Relaxed structures: NbMoAl6

In NbMoAl6, one Al atom in 24 (next to 8 Al and 4 Mo) was replaced by Si, Ge or Sn. All runs used one cell of 32 atoms, in which the atoms and the lattice relaxed.

NbMoAl6 (P4/mmm), relaxed in PBE (VASP):
{"group": "P4/mmm", "cell": {"a": 3.831, "c": 8.492}, "sites": [["Al", "1b", 0, 0, 0.5], ["Al", "1c", 0.5, 0.5, 0], ["Al", "4i", 0, 0.5, 0.2466], ["Mo", "1a", 0, 0, 0], ["Nb", "1d", 0.5, 0.5, 0.5]]}

Si substituting for Al (next to 8 Al and 4 Mo) in NbMoAl6 (P4/mmm), 1 in 24, relaxed in PBE (VASP):
{"group": "I4/mmm", "cell": {"a": 7.662, "c": 16.97}, "sites": [["Al", "2b", 0, 0, 0.5], ["Al", "4c", 0, 0.5, 0], ["Al", "8f", 0.25, 0.25, 0.25], ["Al", "16n", 0, 0.2479, 0.1252], ["Al", "16n", 0, 0.2517, 0.3796], ["Mo", "8h", 0.2308, 0.2308, 0], ["Nb", "4d", 0, 0.5, 0.25], ["Nb", "4e", 0, 0, 0.2533], ["Si", "2a", 0, 0, 0]]}

Ge substituting for Al (next to 8 Al and 4 Mo) in NbMoAl6 (P4/mmm), 1 in 24, relaxed in PBE (VASP):
{"group": "I4/mmm", "cell": {"a": 7.679, "c": 16.982}, "sites": [["Al", "2b", 0, 0, 0.5], ["Al", "4c", 0, 0.5, 0], ["Al", "8f", 0.25, 0.25, 0.25], ["Al", "16n", 0, 0.2497, 0.1256], ["Al", "16n", 0, 0.2509, 0.3793], ["Ge", "2a", 0, 0, 0], ["Mo", "8h", 0.2359, 0.2359, 0], ["Nb", "4d", 0, 0.5, 0.25], ["Nb", "4e", 0, 0, 0.2524]]}

Sn substituting for Al (next to 8 Al and 4 Mo) in NbMoAl6 (P4/mmm), 1 in 24, relaxed in PBE (VASP):
{"group": "I4/mmm", "cell": {"a": 7.714, "c": 17.043}, "sites": [["Al", "2a", 0, 0, 0], ["Al", "4c", 0, 0.5, 0], ["Al", "8f", 0.25, 0.25, 0.25], ["Al", "16n", 0, 0.2475, 0.1239], ["Al", "16n", 0, 0.2557, 0.3757], ["Mo", "8h", 0.2369, 0.2369, 0], ["Nb", "4d", 0, 0.5, 0.25], ["Nb", "4e", 0, 0, 0.2518], ["Sn", "2b", 0, 0, 0.5]]}
